Relaxed structures: Ca2GeS4

In Ca2GeS4, one Ge atom in 4 was replaced by Al or Sn. All runs used one cell of 28 atoms, in which the atoms and the lattice relaxed.

Ca2GeS4 (Ama2), relaxed in r2SCAN (our DFT code):
{"group": "Ama2", "cell": {"a": 9.552, "b": 9.921, "c": 6.874}, "sites": [["Ca", "4a", 0, 0, 0.9994], ["Ca", "4b", 0.25, 0.3107, 0.0492], ["Ge", "4b", 0.25, 0.2283, 0.535], ["S", "4b", 0.25, 0.068, 0.7604], ["S", "4b", 0.25, 0.4264, 0.6902], ["S", "8c", 0.0621, 0.2283, 0.3471]]}

Ca2GeS4 (Ama2), relaxed in PBEsol (our DFT code):
{"group": "Ama2", "cell": {"a": 9.45, "b": 9.762, "c": 6.793}, "sites": [["Ca", "4a", 0, 0, 0.0003], ["Ca", "4b", 0.25, 0.3082, 0.0488], ["Ge", "4b", 0.25, 0.2263, 0.5341], ["S", "4b", 0.25, 0.0653, 0.766], ["S", "4b", 0.25, 0.4285, 0.691], ["S", "8c", 0.0589, 0.2263, 0.3441]]}

Ca2GeS4 (Ama2), relaxed in vdW-DF-cx (SIESTA):
{"group": "Ama2", "cell": {"a": 9.495, "b": 9.724, "c": 6.843}, "sites": [["Ca", "4a", 0, 0, 0.0002], ["Ca", "4b", 0.25, 0.3061, 0.0484], ["Ge", "4b", 0.25, 0.2249, 0.5331], ["S", "4b", 0.25, 0.0624, 0.7692], ["S", "4b", 0.25, 0.4312, 0.6925], ["S", "8c", 0.0557, 0.2241, 0.3425]]}

Al substituting for Ge in Ca2GeS4 (Ama2), 1 in 4, relaxed in r2SCAN (our DFT code):
28
Lattice="0 0.0357 -6.9147 -9.4748 0 0 0 9.8918 -0.0518" pbc="T T T"
Ca -9.407 9.859 -6.964
Ca -4.805 9.859 -6.964
S -8.902 2.707 -5.93
S -5.31 2.707 -5.93
S -4.147 7.22 -5.847
S -0.59 7.22 -5.847
S -2.369 0.687 -5.271
S -7.106 9.262 -5.319
S -2.369 4.251 -4.818
S -7.106 5.693 -4.804
Ca -7.106 1.903 -3.875
Ca -2.369 8.062 -3.79
Ge -2.369 2.291 -3.743
Al -7.106 7.692 -3.716
Ca -9.465 5.02 -3.449
Ca -4.747 5.02 -3.449
S -4.161 2.282 -2.455
S -0.577 2.282 -2.455
S -8.907 7.666 -2.378
S -5.305 7.666 -2.378
S -7.106 4.305 -1.828
S -2.369 5.592 -1.789
S -7.106 0.757 -1.412
S -2.369 9.159 -1.317
Ca -2.369 3.019 -0.362
Ge -7.106 2.698 -0.304
Ca -7.106 6.812 -0.342
Ge -2.369 7.184 -0.248

Al substituting for Ge in Ca2GeS4 (Ama2), 1 in 4, relaxed in PBEsol (our DFT code):
28
Lattice="0 0.0351 -6.8382 -9.3665 0 0 0 9.7193 -0.0513" pbc="T T T"
Ca -9.302 9.692 -6.888
Ca -4.747 9.692 -6.888
S -8.832 2.682 -5.844
S -5.218 2.682 -5.844
S -4.132 7.073 -5.76
S -0.552 7.073 -5.76
S -2.342 0.647 -5.252
S -7.025 9.126 -5.283
S -2.342 4.196 -4.774
S -7.025 5.573 -4.762
Ca -7.025 1.903 -3.83
Ge -2.342 2.229 -3.695
Al -7.025 7.572 -3.665
Ca -2.342 7.894 -3.741
Ca -9.359 4.932 -3.42
Ca -4.691 4.932 -3.42
S -4.144 2.219 -2.407
S -0.539 2.219 -2.407
S -8.835 7.55 -2.331
S -5.215 7.55 -2.331
S -7.025 4.254 -1.85
S -2.342 5.473 -1.809
S -7.025 0.72 -1.409
S -2.342 9.026 -1.308
Ca -2.342 2.942 -0.359
Ge -7.025 2.667 -0.295
Ca -7.025 6.716 -0.34
Ge -2.342 7.044 -0.237

Al substituting for Ge in Ca2GeS4 (Ama2), 1 in 4, relaxed in vdW-DF-cx (SIESTA):
28
Lattice="0 0.0316 -6.8879 -9.4061 0 0 0 9.6774 -0.0468" pbc="T T T"
Ca -9.347 9.657 -6.924
Ca -4.762 9.657 -6.924
S -8.901 2.695 -5.865
S -5.209 2.695 -5.865
S -4.18 7.022 -5.795
S -0.523 7.022 -5.795
S -2.352 0.61 -5.306
S -7.055 9.11 -5.327
S -2.352 4.199 -4.815
S -7.055 5.532 -4.809
Ca -7.055 1.914 -3.85
Ca -2.352 7.825 -3.764
Ge -2.352 2.199 -3.707
Al -7.055 7.551 -3.686
Ca -9.396 4.898 -3.446
Ca -4.713 4.898 -3.446
S -4.192 2.181 -2.404
S -0.511 2.181 -2.404
S -8.894 7.531 -2.348
S -5.215 7.531 -2.348
S -7.055 4.261 -1.88
S -2.352 5.42 -1.845
S -7.055 0.688 -1.423
S -2.352 9.025 -1.334
Ca -2.352 2.911 -0.358
Ge -7.055 2.668 -0.283
Ca -7.055 6.713 -0.345
Ge -2.352 7.007 -0.237

Sn substituting for Ge in Ca2GeS4 (Ama2), 1 in 4, relaxed in r2SCAN (our DFT code):
28
Lattice="0 0.0314 -6.9149 -9.6021 0 0 0 9.9734 -0.0454" pbc="T T T"
S -9.006 2.706 -5.943
S -5.397 2.706 -5.943
S -4.192 7.315 -5.826
S -0.609 7.315 -5.826
S -7.202 9.415 -5.43
S -2.401 0.718 -5.277
S -2.401 4.281 -4.794
S -7.202 5.613 -4.823
Ca -7.202 1.994 -3.87
Ca -2.401 8.153 -3.801
Ge -2.401 2.309 -3.735
Sn -7.202 7.763 -3.72
Ca -4.766 5.005 -3.436
Ca -0.035 5.005 -3.436
S -4.194 2.303 -2.442
S -0.607 2.303 -2.442
S -9.104 7.674 -2.293
S -5.299 7.674 -2.293
S -7.202 4.312 -1.835
S -2.401 5.651 -1.747
S -7.202 0.753 -1.429
S -2.401 9.228 -1.304
Ca -2.401 3.079 -0.354
Ge -7.202 2.692 -0.311
Ca -7.202 6.814 -0.333
Ge -2.401 7.264 -0.216
Ca -9.584 9.964 -0.101
Ca -4.819 9.964 -0.101

Sn substituting for Ge in Ca2GeS4 (Ama2), 1 in 4, relaxed in PBEsol (our DFT code):
28
Lattice="0 0.0279 -6.8289 -9.504 0 0 0 9.8069 -0.0405" pbc="T T T"
S -8.944 2.684 -5.84
S -5.312 2.684 -5.84
S -4.179 7.167 -5.733
S -0.573 7.167 -5.733
S -7.128 9.281 -5.4
S -2.376 0.674 -5.249
S -7.128 5.496 -4.77
S -2.376 4.226 -4.736
Ca -7.128 1.976 -3.814
Ge -2.376 2.246 -3.679
Sn -7.128 7.653 -3.663
Ca -2.376 7.977 -3.743
Ca -4.723 4.918 -3.408
Ca -0.029 4.918 -3.408
S -4.181 2.24 -2.386
S -0.571 2.24 -2.386
S -9.043 7.56 -2.243
S -5.213 7.56 -2.243
S -7.128 4.267 -1.849
S -2.376 5.536 -1.773
S -7.128 0.72 -1.406
S -2.376 9.097 -1.291
Ge -7.128 2.672 -0.293
Ca -2.376 3.01 -0.348
Ca -7.128 6.733 -0.323
Ge -2.376 7.124 -0.207
Ca -9.493 9.806 -0.098
Ca -4.763 9.806 -0.098

Sn substituting for Ge in Ca2GeS4 (Ama2), 1 in 4, relaxed in vdW-DF-cx (SIESTA):
28
Lattice="0 0.0245 -6.8747 -9.5565 0 0 0 9.7621 -0.0362" pbc="T T T"
S -9.023 2.698 -5.861
S -5.311 2.698 -5.861
S -4.232 7.11 -5.759
S -0.546 7.11 -5.759
S -7.167 9.265 -5.453
S -2.389 0.636 -5.304
S -2.389 4.226 -4.775
S -7.167 5.452 -4.807
Ca -7.167 1.982 -3.833
Ca -2.389 7.907 -3.76
Ge -2.389 2.213 -3.692
Sn -7.167 7.64 -3.672
Ca -4.754 4.888 -3.441
Ca -0.024 4.888 -3.441
S -4.234 2.2 -2.386
S -0.544 2.2 -2.386
S -9.118 7.537 -2.244
S -5.216 7.537 -2.244
S -7.167 4.277 -1.884
S -2.389 5.487 -1.819
S -7.167 0.693 -1.416
S -2.389 9.086 -1.311
Ge -7.167 2.682 -0.282
Ca -2.389 2.977 -0.348
Ca -7.167 6.725 -0.316
Ge -2.389 7.078 -0.203
Ca -9.55 0.004 -0.057
Ca -4.785 0.004 -0.057
